Relaxed structures from a DFT study of Mn on Ga's site in Ga2O3 (C2/m)

They can include metastable forms and reference structures, such as a clean host or a free molecule. Learned potentials proposed many of the starting structures, and made any amorphous part.

A periodic cell (Ga31MnO48, charge +2), relaxed in r2SCAN:
80
Lattice="7.5168 1.5199 -5.6385 -6.1282 7.5993 -0.0024 4.7396 7.5993 5.6432" pbc="T T T"
O 3.435 6.115 -5.289
Ga 5.302 3.033 -4.608
Ga 5.308 6.038 -4.645
O 7.215 3.033 -4.282
O 1.087 7.609 -4.266
Ga 8.197 4.558 -3.983
Ga 2.075 6.08 -3.993
Ga 2.075 9.122 -3.969
O 4.945 4.57 -3.456
O 5.026 7.724 -3.486
O 4.929 1.517 -3.44
O 2.587 3.042 -2.205
O 2.593 6.098 -2.228
O 8.662 7.612 -2.231
O 2.592 9.127 -2.214
O 2.571 12.151 -2.221
Ga 5.411 4.554 -1.68
Ga -0.696 6.079 -1.675
Ga -0.711 9.106 -1.678
Ga 5.431 7.61 -1.621
Ga 5.421 10.625 -1.615
O 0.298 4.56 -1.372
O 6.412 6.083 -1.429
O 6.438 9.12 -1.416
O 0.276 10.63 -1.381
O 6.41 12.152 -1.416
O 0.294 7.598 -1.345
Ga 2.201 1.536 -1.062
Ga 2.211 4.575 -1.073
Ga 8.328 6.079 -1.053
Ga 2.214 7.604 -1.063
Ga 8.341 9.117 -1.037
Ga 2.189 10.642 -1.049
O 4.083 4.566 -0.364
O 4.087 7.605 -0.357
O 10.211 9.119 -0.358
O 4.076 10.631 -0.355
O 4.08 13.681 -0.359
O -2.022 6.133 -0.309
O -2.023 9.063 -0.301
O 2.027 6.087 0.337
O 8.151 7.597 0.341
O 2.02 9.104 0.34
O 8.157 10.652 0.334
O 2.02 12.155 0.337
O 2.047 3.006 0.366
O -3.993 7.599 0.418
Mn -2.174 7.599 1.041
Ga -2.206 10.681 1.011
Ga 3.91 12.159 1.044
Ga 3.913 15.198 1.033
Ga 3.922 6.087 1.051
Ga 3.92 9.12 1.058
O -0.392 7.596 1.288
O -0.319 4.567 1.355
O 5.829 6.088 1.372
O 5.837 9.123 1.361
O -0.321 10.64 1.372
O 5.828 12.159 1.361
Ga 0.716 6.053 1.64
Ga 0.707 9.147 1.636
Ga 6.834 7.605 1.672
Ga 6.835 10.643 1.661
Ga 0.697 12.169 1.654
O 3.548 4.555 2.2
O 3.553 7.599 2.203
O -2.491 8.994 2.158
O 3.552 10.637 2.2
O 3.553 13.683 2.205
O 1.146 9.093 3.4
O 1.182 12.153 3.43
O 1.172 15.2 3.461
Ga 4.031 7.599 3.974
Ga 4.047 10.632 3.965
Ga -2.104 12.167 3.973
O 5.045 9.11 4.278
O -1.093 13.682 4.282
Ga 0.811 10.623 4.566
Ga 0.81 13.662 4.57
O 2.696 10.636 5.259

A periodic cell (Ga31MnO48, charge +2, atomic moments summing to 3.8 μB), relaxed in r2SCAN:
80
Lattice="7.5168 1.5199 -5.6385 -6.1282 7.5993 -0.0024 4.7396 7.5993 5.6432" pbc="T T T"
O 3.437 6.098 -5.287
Ga 5.306 3.041 -4.6
Ga 5.311 6.063 -4.614
O 7.218 3.039 -4.278
O 1.091 7.608 -4.275
Ga 8.21 4.563 -3.981
Ga 2.086 6.083 -3.986
Ga 2.083 9.124 -3.961
O 4.996 7.679 -3.472
O 4.944 1.52 -3.432
O 4.949 4.57 -3.436
O 2.579 3.038 -2.203
O 2.583 6.084 -2.214
O 8.683 7.604 -2.213
O 2.574 9.121 -2.199
O 2.569 12.154 -2.211
Ga 5.42 4.555 -1.658
Ga -0.682 6.078 -1.665
Ga -0.69 9.104 -1.668
Ga 5.433 7.608 -1.649
Ga 5.432 10.62 -1.647
O 0.302 4.555 -1.362
O 6.419 6.081 -1.396
O 0.308 7.594 -1.363
O 6.438 9.114 -1.364
O 0.285 10.632 -1.367
O 6.422 12.146 -1.393
Ga 2.2 1.528 -1.05
Ga 2.212 4.566 -1.046
Ga 8.333 6.079 -1.04
Ga 2.212 7.598 -1.043
Ga 8.341 9.118 -1.028
Ga 2.198 10.637 -1.037
O 4.093 7.597 -0.357
O 4.088 10.632 -0.359
O 4.088 13.678 -0.35
O 4.087 4.553 -0.35
O -2.028 6.136 -0.332
O -2.029 9.058 -0.329
O 10.217 9.119 -0.348
O 2.03 12.155 0.348
O 2.049 3.018 0.363
O 2.029 6.084 0.356
O -4.041 7.597 0.401
O 8.159 7.595 0.356
O 2.027 9.109 0.359
O 8.165 10.648 0.353
Ga 3.918 6.078 1.047
Mn -2.197 7.596 1.003
Ga 3.919 9.119 1.044
Ga -2.207 10.65 1.034
Ga 3.917 12.156 1.038
Ga 3.916 15.197 1.039
O -0.311 4.561 1.361
O 5.825 6.079 1.371
O -0.348 7.6 1.358
O 5.83 9.124 1.37
O -0.314 10.641 1.371
O 5.83 12.163 1.365
Ga 0.691 6.073 1.654
Ga 6.824 7.601 1.664
Ga 0.691 9.129 1.655
Ga 6.83 10.644 1.662
Ga 0.699 12.16 1.657
O 3.556 4.548 2.213
O 3.567 7.597 2.209
O -2.522 9.031 2.169
O 3.568 10.637 2.206
O 3.562 13.678 2.212
O 1.169 9.105 3.424
O 1.186 12.156 3.435
O 1.162 15.197 3.448
Ga 4.034 7.593 3.986
Ga 4.045 10.632 3.981
Ga -2.094 12.153 3.986
O 5.039 9.108 4.289
O -1.093 13.674 4.289
Ga 0.816 10.629 4.59
Ga 0.81 13.666 4.585
O 2.701 10.644 5.279

A periodic cell (Ga31MnO48, atomic moments summing to 3.9 μB), relaxed in r2SCAN:
80
Lattice="7.5168 1.5199 -5.6385 -6.1282 7.5993 -0.0024 4.7396 7.5993 5.6432" pbc="T T T"
O 3.422 6.065 -5.297
Ga 5.321 3.03 -4.605
Ga 5.309 6.06 -4.601
O 7.238 3.029 -4.27
O 1.107 7.606 -4.271
Ga 8.228 4.556 -3.972
Ga 2.097 6.079 -3.982
Ga 2.109 9.116 -3.961
O 4.958 1.514 -3.449
O 4.955 4.538 -3.441
O 4.932 7.534 -3.415
O 2.565 3.057 -2.22
O 2.554 6.085 -2.203
O 8.675 7.602 -2.208
O 2.573 9.116 -2.189
O 2.567 12.159 -2.2
Ga 5.424 4.556 -1.665
Ga -0.697 6.069 -1.675
Ga 5.419 7.584 -1.654
Ga -0.699 9.124 -1.679
Ga 5.416 10.641 -1.66
O 0.304 4.553 -1.38
O 6.426 6.07 -1.36
O 0.286 7.599 -1.364
O 6.407 9.115 -1.374
O 0.304 10.64 -1.386
O 6.424 12.156 -1.371
Ga 2.23 1.539 -1.063
Ga 2.206 4.567 -1.047
Ga 8.335 6.08 -1.043
Ga 2.197 7.597 -1.037
Ga 8.321 9.113 -1.042
Ga 2.203 10.64 -1.039
O 4.088 4.581 -0.356
O -2.034 6.019 -0.386
O 10.222 9.113 -0.361
O -2.037 9.183 -0.393
O 4.097 13.684 -0.36
O 4.085 7.6 -0.341
O 4.086 10.634 -0.343
O 2.033 3.05 0.347
O 8.163 10.63 0.347
O 2.019 6.091 0.363
O -4.039 7.597 0.391
O 8.165 7.598 0.354
O 2.02 9.112 0.364
O 2.039 12.159 0.355
Mn -2.215 7.597 1.041
Ga -2.208 10.653 1.034
Ga 3.924 12.157 1.045
Ga 3.931 15.197 1.033
Ga 3.922 6.089 1.05
Ga 3.922 9.12 1.054
O -0.3 4.546 1.371
O 5.834 6.087 1.386
O -0.348 7.598 1.394
O 5.834 9.12 1.383
O -0.301 10.647 1.361
O 5.83 12.165 1.368
Ga 0.68 6.072 1.661
Ga 6.838 7.604 1.67
Ga 0.68 9.124 1.66
Ga 6.827 10.646 1.653
Ga 0.7 12.163 1.654
O 3.568 4.574 2.206
O 3.569 7.603 2.214
O -2.586 9.173 2.216
O 3.571 10.638 2.211
O 3.571 13.682 2.195
O 1.158 9.104 3.427
O 1.174 12.139 3.424
O 1.184 15.197 3.446
Ga 4.051 7.595 3.983
Ga 4.051 10.629 3.984
Ga -2.079 12.16 3.975
O 5.057 9.11 4.281
O -1.073 13.679 4.279
Ga 0.815 10.625 4.588
Ga 0.84 13.657 4.58
O 2.706 10.615 5.279

A periodic cell (Ga31MnO48, charge -2), relaxed in r2SCAN:
80
Lattice="7.5168 1.5199 -5.6385 -6.1282 7.5993 -0.0024 4.7396 7.5993 5.6432" pbc="T T T"
O 3.41 6.056 -5.284
Ga 5.322 3.039 -4.578
Ga 5.307 6.093 -4.574
O 1.108 7.616 -4.259
O 7.235 3.031 -4.244
Ga 8.231 4.558 -3.959
Ga 2.095 6.089 -3.963
Ga 2.15 9.124 -3.973
O 4.95 1.524 -3.417
O 4.95 4.555 -3.421
O 4.924 7.601 -3.433
O 2.568 3.049 -2.196
O 2.576 6.082 -2.188
O 8.702 7.604 -2.194
O 2.574 9.119 -2.183
O 2.578 12.16 -2.185
Ga 5.418 7.607 -1.678
Ga 5.414 10.627 -1.682
Ga 5.427 4.564 -1.647
Ga -0.72 6.082 -1.634
Ga -0.712 9.12 -1.636
O 0.302 4.565 -1.37
O 6.429 6.085 -1.361
O 0.306 7.599 -1.394
O 6.431 9.119 -1.358
O 0.303 10.641 -1.367
O 6.427 12.147 -1.367
Ga 2.226 1.521 -1.029
Ga 2.209 4.564 -1.028
Ga 8.34 6.085 -1.033
Ga 2.208 7.601 -1.027
Ga 8.339 9.121 -1.031
Ga 2.21 10.638 -1.031
O 4.096 4.572 -0.335
O -2.041 6.028 -0.335
O 4.1 7.602 -0.336
O 10.232 9.117 -0.333
O -2.041 9.173 -0.344
O 4.1 10.639 -0.335
O 4.105 13.684 -0.333
O -4.072 7.598 0.321
O 2.023 3.058 0.352
O 2.032 6.088 0.364
O 8.172 7.6 0.366
O 2.034 9.122 0.368
O 8.168 10.633 0.365
O 2.042 12.161 0.362
Mn -2.205 7.6 1.014
Ga 3.923 6.08 1.059
Ga 3.925 9.122 1.058
Ga -2.212 10.624 1.059
Ga 3.929 12.162 1.06
Ga 3.934 15.204 1.069
O -0.302 7.601 1.312
O -0.295 4.55 1.401
O 5.835 6.081 1.392
O 5.835 9.122 1.393
O -0.296 10.648 1.393
O 5.833 12.165 1.396
Ga 0.68 6.09 1.669
Ga 6.838 7.602 1.676
Ga 0.68 9.11 1.672
Ga 6.837 10.645 1.675
Ga 0.712 12.159 1.676
O 3.56 4.563 2.217
O 3.573 7.601 2.217
O -2.596 9.121 2.203
O 3.571 10.641 2.218
O 3.568 13.681 2.222
O 1.188 9.116 3.445
O 1.19 12.152 3.447
O 1.199 15.197 3.441
Ga 4.046 7.595 3.993
Ga 4.044 10.638 3.995
Ga -2.083 12.152 3.987
O 5.05 9.117 4.272
O -1.077 13.673 4.262
Ga 0.82 10.632 4.608
Ga 0.836 13.674 4.615
O 2.714 10.626 5.307

A periodic cell (Ga31MnO48, charge -2, atomic moments summing to 4 μB), relaxed in r2SCAN:
80
Lattice="7.5168 1.5199 -5.6385 -6.1282 7.5993 -0.0024 4.7396 7.5993 5.6432" pbc="T T T"
O 3.411 6.049 -5.3
Ga 5.32 3.031 -4.598
Ga 5.312 6.072 -4.591
O 7.226 3.043 -4.255
O 1.093 7.596 -4.259
Ga 8.237 4.559 -3.969
Ga 2.103 6.08 -3.978
Ga 2.108 9.118 -3.991
O 4.957 1.514 -3.446
O 4.949 4.532 -3.437
O 4.858 7.461 -3.372
O 2.551 3.048 -2.22
O 2.541 6.076 -2.198
O 8.719 7.589 -2.185
O 2.565 9.113 -2.206
O 2.562 12.167 -2.193
Ga 5.431 4.556 -1.666
Ga -0.712 6.07 -1.664
Ga 5.418 7.577 -1.66
Ga -0.709 9.13 -1.668
Ga 5.417 10.648 -1.669
O 0.304 4.555 -1.387
O 0.285 7.6 -1.375
O 6.415 9.114 -1.386
O 0.316 10.642 -1.388
O 6.435 12.157 -1.36
O 6.437 6.068 -1.345
Ga 8.331 9.119 -1.053
Ga 2.216 10.637 -1.052
Ga 2.219 1.519 -1.046
Ga 2.206 4.558 -1.048
Ga 8.339 6.078 -1.034
Ga 2.196 7.598 -1.045
O 4.099 4.58 -0.356
O -2.047 5.96 -0.403
O -2.047 9.235 -0.41
O 4.102 13.676 -0.351
O 4.091 7.604 -0.338
O 10.231 9.113 -0.349
O 4.097 10.64 -0.337
O 2.02 3.066 0.336
O 2.043 6.078 0.346
O -4.186 7.597 0.272
O 8.167 7.601 0.35
O 2.046 9.13 0.344
O 8.162 10.624 0.348
O 2.039 12.157 0.356
Ga 3.927 6.089 1.04
Ga 3.926 9.123 1.047
Ga -2.209 10.64 1.035
Ga 3.923 12.157 1.049
Ga 3.931 15.196 1.041
Mn -2.218 7.596 1.079
O -0.288 4.557 1.394
O 5.834 6.087 1.381
O -0.216 7.598 1.417
O 5.833 9.118 1.373
O -0.292 10.636 1.374
O 5.827 12.164 1.375
Ga 0.729 6.074 1.675
Ga 6.843 7.603 1.665
Ga 0.727 9.122 1.669
Ga 6.827 10.644 1.655
Ga 0.699 12.158 1.658
O 3.565 4.579 2.195
O 3.561 7.605 2.207
O 3.563 10.64 2.21
O 3.565 13.68 2.197
O -2.661 9.25 2.258
O 1.201 9.125 3.447
O 1.166 12.147 3.427
O 1.201 15.196 3.424
Ga 4.048 7.593 3.98
Ga 4.04 10.638 3.985
Ga -2.089 12.146 3.965
O 5.043 9.12 4.245
O -1.088 13.665 4.244
Ga 0.821 10.637 4.596
Ga 0.828 13.675 4.598
O 2.711 10.615 5.296

A periodic cell (Ga31MnO48, charge -1, atomic moments summing to 4.8 μB), relaxed in r2SCAN:
80
Lattice="7.5168 1.5199 -5.6385 -6.1282 7.5993 -0.0024 4.7396 7.5993 5.6432" pbc="T T T"
O 3.411 6.048 -5.295
Ga 5.322 3.031 -4.6
Ga 5.314 6.073 -4.591
O 7.227 3.043 -4.256
O 1.094 7.595 -4.261
Ga 8.236 4.559 -3.968
Ga 2.101 6.081 -3.977
Ga 2.105 9.118 -3.991
O 4.962 1.514 -3.447
O 4.954 4.531 -3.438
O 4.863 7.459 -3.371
O 2.546 3.048 -2.221
O 2.536 6.075 -2.198
O 8.714 7.588 -2.184
O 2.559 9.113 -2.207
O 2.558 12.167 -2.192
Ga 5.433 4.556 -1.667
Ga -0.711 6.071 -1.664
Ga 5.42 7.575 -1.66
Ga -0.708 9.13 -1.668
Ga 5.419 10.648 -1.669
O 0.302 4.556 -1.386
O 0.282 7.6 -1.373
O 6.412 9.113 -1.381
O 0.315 10.641 -1.387
O 6.432 12.157 -1.356
O 6.436 6.066 -1.341
Ga 8.329 9.118 -1.053
Ga 2.214 10.637 -1.052
Ga 2.216 1.519 -1.045
Ga 2.205 4.557 -1.046
Ga 8.337 6.078 -1.033
Ga 2.195 7.597 -1.043
O 4.099 4.58 -0.361
O -2.051 5.959 -0.409
O 10.229 9.113 -0.354
O -2.05 9.236 -0.416
O 4.1 13.676 -0.355
O 4.09 7.604 -0.34
O 4.096 10.642 -0.34
O 2.021 3.066 0.34
O 2.046 6.078 0.35
O -4.189 7.597 0.273
O 2.05 9.131 0.347
O 8.169 7.601 0.354
O 8.163 10.623 0.352
O 2.042 12.157 0.361
Ga 3.93 6.089 1.039
Ga 3.93 9.123 1.046
Ga -2.206 10.639 1.033
Ga 3.926 12.158 1.048
Ga 3.932 15.196 1.04
Mn -2.215 7.596 1.079
O -0.284 4.557 1.391
O 5.838 6.087 1.377
O -0.209 7.597 1.418
O 5.837 9.118 1.371
O -0.287 10.636 1.37
O 5.83 12.164 1.373
Ga 0.729 6.073 1.675
Ga 6.84 7.603 1.664
Ga 0.727 9.122 1.669
Ga 6.825 10.644 1.655
Ga 0.697 12.158 1.658
O 3.571 4.58 2.194
O 3.569 7.606 2.207
O 3.567 10.64 2.209
O 3.569 13.679 2.196
O -2.657 9.254 2.26
O 1.195 9.126 3.449
O 1.159 12.146 3.426
O 1.194 15.196 3.423
Ga 4.051 7.594 3.98
Ga 4.041 10.64 3.985
Ga -2.088 12.145 3.964
O 5.038 9.122 4.247
O -1.093 13.665 4.246
Ga 0.818 10.638 4.599
Ga 0.824 13.675 4.6
O 2.709 10.615 5.291

A periodic cell (Ga31MnO48, charge +1, atomic moments summing to 2.9 μB), relaxed in r2SCAN:
80
Lattice="7.5168 1.5199 -5.6385 -6.1282 7.5993 -0.0024 4.7396 7.5993 5.6432" pbc="T T T"
O 3.433 6.101 -5.294
Ga 5.306 3.041 -4.604
Ga 5.309 6.061 -4.62
O 7.216 3.038 -4.276
O 1.09 7.607 -4.275
Ga 8.207 4.561 -3.984
Ga 2.083 6.084 -3.99
Ga 2.078 9.123 -3.966
O 4.996 7.68 -3.481
O 4.937 1.52 -3.442
O 4.945 4.571 -3.447
O 2.578 3.041 -2.206
O 2.584 6.088 -2.22
O 8.679 7.605 -2.219
O 2.575 9.124 -2.205
O 2.568 12.154 -2.217
Ga 5.417 4.559 -1.672
Ga -0.689 6.081 -1.681
Ga 5.432 7.612 -1.656
Ga -0.695 9.107 -1.682
Ga 5.43 10.623 -1.655
O 0.296 4.559 -1.376
O 6.416 6.084 -1.413
O 0.303 7.596 -1.376
O 6.433 9.118 -1.378
O 0.281 10.634 -1.38
O 6.415 12.152 -1.407
Ga 2.194 1.53 -1.063
Ga 2.208 4.569 -1.058
Ga 8.33 6.081 -1.053
Ga 2.21 7.6 -1.054
Ga 8.337 9.118 -1.043
Ga 2.196 10.639 -1.047
O 4.086 4.557 -0.358
O 4.092 7.6 -0.365
O 10.214 9.121 -0.356
O 4.088 10.635 -0.367
O 4.087 13.681 -0.359
O -2.029 6.136 -0.339
O -2.03 9.061 -0.335
O 2.025 6.084 0.346
O 8.156 7.597 0.348
O 2.023 9.11 0.349
O 8.162 10.649 0.344
O 2.027 12.157 0.339
O 2.046 3.019 0.356
O -4.043 7.599 0.395
Ga 3.92 6.083 1.046
Mn -2.198 7.598 0.997
Ga 3.922 9.121 1.044
Ga -2.206 10.655 1.028
Ga 3.918 12.158 1.035
Ga 3.916 15.199 1.035
O -0.311 4.56 1.354
O 5.828 6.081 1.37
O -0.346 7.6 1.351
O 5.832 9.124 1.376
O -0.311 10.643 1.366
O 5.831 12.163 1.364
Ga 0.691 6.072 1.651
Ga 6.826 7.602 1.663
Ga 0.692 9.13 1.651
Ga 6.831 10.643 1.659
Ga 0.7 12.163 1.654
O 3.554 4.551 2.199
O 3.561 7.599 2.197
O -2.52 9.035 2.16
O 3.561 10.64 2.195
O 3.556 13.679 2.2
O 1.164 9.108 3.418
O 1.182 12.158 3.431
O 1.163 15.199 3.446
Ga 4.027 7.599 3.971
Ga 4.04 10.635 3.966
Ga -2.1 12.159 3.971
O 5.035 9.114 4.275
O -1.098 13.68 4.27
Ga 0.812 10.629 4.577
Ga 0.803 13.668 4.574
O 2.7 10.646 5.27

A periodic cell (Ga63MnO96, atomic moments summing to 3.9 μB), relaxed in r2SCAN:
160
Lattice="0 -12.1589 0 10.8679 0 5.6456 -2.7772 -6.0795 11.2817" pbc="T T T"
O -0.285 -10.645 1.373
O -0.297 -7.6 1.376
O -0.297 -4.558 1.376
O -0.284 -1.512 1.374
Ga 0.718 -12.157 1.68
Ga 0.706 -9.117 1.663
Ga 0.701 -6.078 1.663
Ga 0.706 -3.039 1.663
O 3.542 -10.587 2.219
O 3.56 -7.591 2.205
O 3.558 -4.575 2.205
O 3.537 -1.583 2.224
O 1.185 -12.16 3.448
O 1.168 -9.121 3.438
O 1.172 -6.081 3.438
O 1.168 -3.041 3.439
Ga 4.032 -10.634 3.981
Ga 4.039 -7.606 3.976
Ga 4.04 -4.564 3.975
Ga 4.034 -1.537 3.981
O 5.026 -12.163 4.262
O 5.042 -9.12 4.275
O 5.038 -6.085 4.269
O 5.043 -3.05 4.277
Ga 0.819 -13.682 4.601
Ga 6.937 -12.16 4.602
Ga 0.817 -10.639 4.601
Ga 6.947 -9.123 4.6
Ga 0.814 -7.6 4.594
Ga 6.946 -6.082 4.599
Ga 0.815 -4.561 4.595
Ga 6.948 -3.042 4.599
O 2.705 -13.682 5.296
O 8.834 -12.161 5.289
O 2.703 -10.639 5.295
O 8.836 -9.127 5.293
O 2.704 -7.601 5.285
O 8.831 -6.082 5.295
O 2.705 -4.561 5.285
O 8.837 -3.037 5.293
O 0.643 -12.16 5.998
O 6.777 -10.642 5.998
O 0.644 -9.118 5.992
O 6.779 -7.603 5.999
O 0.644 -6.081 5.995
O 6.78 -4.561 5.999
O 0.644 -3.042 5.992
O 6.778 -1.52 5.997
Ga 2.532 -12.16 6.69
Ga 8.668 -10.645 6.691
Ga 2.533 -9.121 6.686
Ga 8.664 -7.602 6.693
Ga 2.535 -6.08 6.68
Ga 8.664 -4.561 6.693
Ga 2.533 -3.04 6.686
Ga 8.668 -1.519 6.691
O -1.693 -13.674 7.01
O 4.444 -12.158 7.019
O -1.693 -10.639 7.011
O 4.443 -9.118 7.02
O -1.691 -7.595 7.02
O 4.444 -6.078 7.021
O -1.69 -4.56 7.02
O 4.443 -3.038 7.02
Ga -0.695 -15.192 7.292
Ga 5.443 -13.677 7.306
Ga -0.692 -12.156 7.302
Ga 5.442 -10.637 7.306
Ga -0.695 -9.119 7.293
Ga 5.442 -7.598 7.305
Ga -0.689 -6.077 7.305
Ga 5.443 -4.557 7.305
O 2.175 -13.68 7.85
O 2.175 -10.64 7.849
O 8.307 -9.125 7.85
O 2.175 -7.598 7.84
O 2.175 -4.563 7.84
O 8.307 -12.162 7.85
O 8.301 -6.082 7.853
O 8.307 -3.039 7.85
O -0.22 -15.185 9.06
O 5.922 -13.68 9.079
O -0.217 -12.159 9.074
O 5.921 -10.64 9.079
O -0.218 -9.133 9.062
O 5.911 -7.6 9.082
O -0.217 -6.081 9.085
O 5.913 -4.561 9.082
Ga 2.649 -13.683 9.624
Ga 8.777 -12.165 9.625
Ga 2.648 -10.644 9.624
Ga 8.775 -9.125 9.625
Ga 2.65 -7.613 9.613
Ga 8.771 -6.085 9.628
Ga 2.651 -4.553 9.612
Ga 8.777 -3.044 9.626
O 3.656 -15.198 9.903
O 9.777 -13.683 9.911
O 3.65 -12.162 9.908
O 9.775 -10.644 9.911
O 3.654 -9.127 9.905
O 9.77 -7.603 9.915
O 3.634 -6.083 9.922
O 9.771 -4.565 9.915
Ga -0.553 -16.697 10.22
Ga 5.556 -15.199 10.239
Ga -0.575 -13.675 10.234
Ga 5.558 -12.161 10.238
Ga -0.573 -10.644 10.235
Ga 5.555 -9.122 10.239
Ga -0.554 -7.622 10.223
Ga 5.547 -6.08 10.237
O 1.309 -16.66 10.896
O 7.44 -15.205 10.936
O 1.312 -13.669 10.927
O 7.442 -12.16 10.933
O 1.313 -10.65 10.929
O 7.438 -9.115 10.936
O 1.309 -7.658 10.9
O 7.433 -6.081 10.937
O -0.751 -15.191 11.625
O 5.386 -13.681 11.638
O -0.747 -12.16 11.632
O 5.386 -10.64 11.638
O -0.75 -9.129 11.627
O 5.369 -7.593 11.644
O 5.371 -4.568 11.644
O -0.694 -6.081 11.672
Ga 1.138 -15.186 12.322
Ga 7.269 -13.68 12.334
Ga 1.144 -12.161 12.327
Ga 7.269 -10.639 12.334
Ga 1.139 -9.137 12.327
Ga 7.265 -7.597 12.336
Mn 1.127 -6.084 12.326
Ga 7.266 -4.562 12.336
O 3.051 -15.192 12.653
O 3.056 -12.159 12.66
O 3.051 -9.127 12.656
O 3.001 -6.08 12.681
Ga 4.031 -16.714 12.947
Ga 4.054 -13.677 12.948
Ga 4.054 -10.641 12.949
Ga 4.03 -7.605 12.949
O 6.913 -15.203 13.495
O 6.908 -12.16 13.491
O 6.913 -9.117 13.495
O 6.911 -6.08 13.498
O 4.517 -16.726 14.716
O 4.53 -13.683 14.722
O 4.532 -10.641 14.723
O 4.517 -7.596 14.717
Ga 7.395 -15.207 15.267
Ga 7.384 -12.163 15.264
Ga 7.395 -9.121 15.267
Ga 7.395 -6.084 15.268
O 8.384 -13.681 15.549
O 8.385 -10.645 15.55
O 8.4 -16.727 15.559
O 8.399 -7.6 15.56

A periodic cell (Ga63MnO96, charge -1, atomic moments summing to 4.8 μB), relaxed in r2SCAN:
160
Lattice="0 -12.1589 0 10.8679 0 5.6456 -2.7772 -6.0795 11.2817" pbc="T T T"
O -0.308 -10.632 1.388
O -0.305 -7.597 1.382
O -0.305 -4.561 1.382
O -0.309 -1.527 1.388
Ga 0.701 -12.159 1.644
Ga 0.705 -9.118 1.664
Ga 0.697 -6.078 1.66
Ga 0.704 -3.039 1.664
O 3.565 -7.578 2.199
O 3.564 -4.583 2.2
O 3.464 -10.502 2.27
O 3.464 -1.66 2.271
O 1.161 -12.161 3.43
O 1.143 -9.11 3.445
O 1.167 -6.081 3.435
O 1.143 -3.052 3.445
Ga 4.032 -10.621 3.982
Ga 4.037 -7.605 3.969
Ga 4.038 -4.562 3.969
Ga 4.033 -1.544 3.982
O 5.023 -12.161 4.259
O 5.048 -9.108 4.298
O 5.036 -6.083 4.27
O 5.048 -3.057 4.299
Ga 0.818 -13.681 4.589
Ga 6.94 -12.16 4.593
Ga 0.817 -10.64 4.589
Ga 6.948 -9.115 4.608
Ga 0.807 -7.597 4.595
Ga 6.941 -6.081 4.601
Ga 0.808 -4.564 4.595
Ga 6.949 -3.049 4.608
O 2.698 -13.679 5.303
O 8.834 -12.161 5.297
O 2.697 -10.64 5.303
O 8.832 -9.115 5.3
O 2.699 -7.602 5.28
O 8.825 -6.082 5.295
O 2.7 -4.558 5.281
O 8.833 -3.049 5.3
O 0.641 -12.16 5.993
O 6.773 -10.643 6.004
O 0.638 -9.118 5.995
O 6.774 -7.597 6.005
O 0.642 -6.079 5.989
O 6.774 -4.565 6.005
O 0.639 -3.041 5.995
O 6.773 -1.519 6.004
Ga 2.528 -12.158 6.693
Ga 8.662 -10.641 6.693
Ga 2.527 -9.12 6.688
Ga 8.66 -7.6 6.695
Ga 2.532 -6.079 6.683
Ga 8.66 -4.562 6.695
Ga 2.527 -3.037 6.689
Ga 8.66 -1.521 6.692
O -1.697 -13.671 7.004
O 4.439 -12.157 7.022
O -1.697 -10.642 7.004
O 4.438 -9.119 7.023
O -1.691 -7.596 7
O 4.441 -6.077 7.014
O -1.691 -4.558 7
O 4.439 -3.035 7.023
Ga -0.702 -15.191 7.295
Ga 5.438 -13.675 7.307
Ga -0.695 -12.156 7.301
Ga 5.438 -10.637 7.306
Ga -0.703 -9.12 7.296
Ga 5.434 -7.597 7.306
Ga -0.692 -6.076 7.3
Ga 5.434 -4.556 7.306
O 2.178 -7.599 7.836
O 2.178 -4.559 7.837
O 2.168 -13.679 7.852
O 8.296 -12.161 7.853
O 2.168 -10.639 7.853
O 8.294 -9.12 7.852
O 8.293 -6.082 7.851
O 8.293 -3.043 7.852
O -0.248 -15.186 9.062
O 5.921 -13.676 9.077
O -0.227 -12.16 9.073
O 5.921 -10.641 9.077
O -0.248 -9.133 9.063
O 5.913 -7.595 9.076
O -0.199 -6.081 9.057
O 5.913 -4.564 9.076
Ga 2.644 -13.682 9.626
Ga 8.777 -12.165 9.623
Ga 2.644 -10.639 9.627
Ga 8.779 -9.126 9.621
Ga 2.629 -7.614 9.621
Ga 8.764 -6.085 9.623
Ga 2.631 -4.549 9.623
Ga 8.779 -3.044 9.621
O 3.659 -15.195 9.895
O 9.772 -13.683 9.913
O 3.647 -12.16 9.903
O 9.772 -10.645 9.914
O 3.658 -9.126 9.896
O 9.764 -7.6 9.911
O 3.626 -6.082 9.905
O 9.765 -4.569 9.911
Ga -0.574 -16.723 10.237
Ga 5.558 -15.198 10.233
Ga -0.586 -13.68 10.236
Ga 5.552 -12.159 10.236
Ga -0.586 -10.64 10.236
Ga 5.557 -9.12 10.233
Ga -0.576 -7.598 10.238
Ga 5.536 -6.079 10.242
O 1.289 -16.601 10.879
O 7.445 -15.193 10.927
O 1.309 -13.661 10.925
O 7.439 -12.159 10.927
O 1.308 -10.659 10.926
O 7.445 -9.126 10.927
O 1.288 -7.718 10.879
O 7.433 -6.08 10.929
O -0.849 -6.081 11.55
O -0.771 -15.17 11.621
O 5.384 -13.677 11.633
O -0.756 -12.16 11.63
O 5.384 -10.642 11.633
O -0.771 -9.15 11.621
O 5.401 -7.615 11.626
O 5.401 -4.546 11.626
Ga 1.137 -15.198 12.326
Ga 7.266 -13.676 12.326
Ga 1.144 -12.16 12.318
Ga 7.266 -10.641 12.325
Ga 1.136 -9.122 12.328
Ga 7.272 -7.599 12.326
Ga 7.272 -4.559 12.326
Mn 1.141 -6.081 12.376
O 3.066 -15.202 12.668
O 3.061 -12.159 12.657
O 3.065 -9.116 12.67
O 3.158 -6.079 12.702
Ga 4.051 -13.679 12.949
Ga 4.052 -10.637 12.948
Ga 4.088 -16.711 12.964
Ga 4.088 -7.606 12.964
O 6.905 -15.196 13.482
O 6.9 -12.159 13.483
O 6.904 -9.123 13.481
O 6.911 -6.08 13.487
O 4.553 -16.704 14.745
O 4.534 -13.676 14.724
O 4.534 -10.646 14.723
O 4.553 -7.616 14.746
Ga 7.377 -15.199 15.258
Ga 7.37 -12.164 15.257
Ga 7.377 -9.129 15.257
Ga 7.392 -6.085 15.266
O 8.374 -16.712 15.524
O 8.368 -13.677 15.542
O 8.368 -10.65 15.542
O 8.373 -7.615 15.524
